Relaxed structures: Ba2UZnO6

In Ba2UZnO6, one U atom in 4 was replaced by V or Os. All runs used one cell of 40 atoms, in which the atoms and the lattice relaxed.

Ba2UZnO6 (Fm-3m), relaxed in LDA+U:
{"group": "Fm-3m", "cell": {"a": 8.278}, "sites": [["Ba", "8c", 0.25, 0.25, 0.25], ["O", "24e", 0, 0, 0.2508], ["U", "4b", 0, 0, 0.5], ["Zn", "4a", 0, 0, 0]]}

V substituting for U in Ba2UZnO6 (Fm-3m), 1 in 4, spin-polarized, relaxed in PBEsol:
{"group": "Pm-3m", "cell": {"a": 8.245}, "sites": [["Ba", "8g", 0.2625, 0.2625, 0.2625], ["O", "6e", 0, 0, 0.2536], ["O", "6f", 0.2697, 0.5, 0.5], ["O", "12h", 0, 0.2518, 0.5], ["U", "3d", 0, 0, 0.5], ["V", "1b", 0.5, 0.5, 0.5], ["Zn", "1a", 0, 0, 0], ["Zn", "3c", 0, 0.5, 0.5]]}

V substituting for U in Ba2UZnO6 (Fm-3m), 1 in 4, spin-polarized, relaxed in r2SCAN:
{"group": "Pm-3m", "cell": {"a": 8.298}, "sites": [["Ba", "8g", 0.2619, 0.2619, 0.2619], ["O", "6e", 0, 0, 0.2542], ["O", "6f", 0.2705, 0.5, 0.5], ["O", "12h", 0, 0.2514, 0.5], ["U", "3d", 0, 0, 0.5], ["V", "1b", 0.5, 0.5, 0.5], ["Zn", "1a", 0, 0, 0], ["Zn", "3c", 0, 0.5, 0.5]]}

Os substituting for U in Ba2UZnO6 (Fm-3m), 1 in 4, spin-polarized, relaxed in PBEsol:
{"group": "Pm-3m", "cell": {"a": 8.28}, "sites": [["Ba", "8g", 0.2566, 0.2566, 0.2566], ["O", "6e", 0, 0, 0.2534], ["O", "6f", 0.2673, 0.5, 0.5], ["O", "12h", 0, 0.2519, 0.5], ["Os", "1b", 0.5, 0.5, 0.5], ["U", "3d", 0, 0, 0.5], ["Zn", "1a", 0, 0, 0], ["Zn", "3c", 0, 0.5, 0.5]]}

Os substituting for U in Ba2UZnO6 (Fm-3m), 1 in 4, spin-polarized, relaxed in LDA+U:
{"group": "Pm-3m", "cell": {"a": 8.21}, "sites": [["Ba", "8g", 0.257, 0.257, 0.257], ["O", "6e", 0, 0, 0.2524], ["O", "6f", 0.2666, 0.5, 0.5], ["O", "12h", 0, 0.2528, 0.5], ["Os", "1b", 0.5, 0.5, 0.5], ["U", "3d", 0, 0, 0.5], ["Zn", "1a", 0, 0, 0], ["Zn", "3c", 0, 0.5, 0.5]]}

Os substituting for U in Ba2UZnO6 (Fm-3m), 1 in 4, spin-polarized, relaxed in r2SCAN:
{"group": "Pm-3m", "cell": {"a": 8.331}, "sites": [["Ba", "8g", 0.2566, 0.2566, 0.2566], ["O", "6e", 0, 0, 0.254], ["O", "6f", 0.268, 0.5, 0.5], ["O", "12h", 0, 0.2514, 0.5], ["Os", "1b", 0.5, 0.5, 0.5], ["U", "3d", 0, 0, 0.5], ["Zn", "1a", 0, 0, 0], ["Zn", "3c", 0, 0.5, 0.5]]}
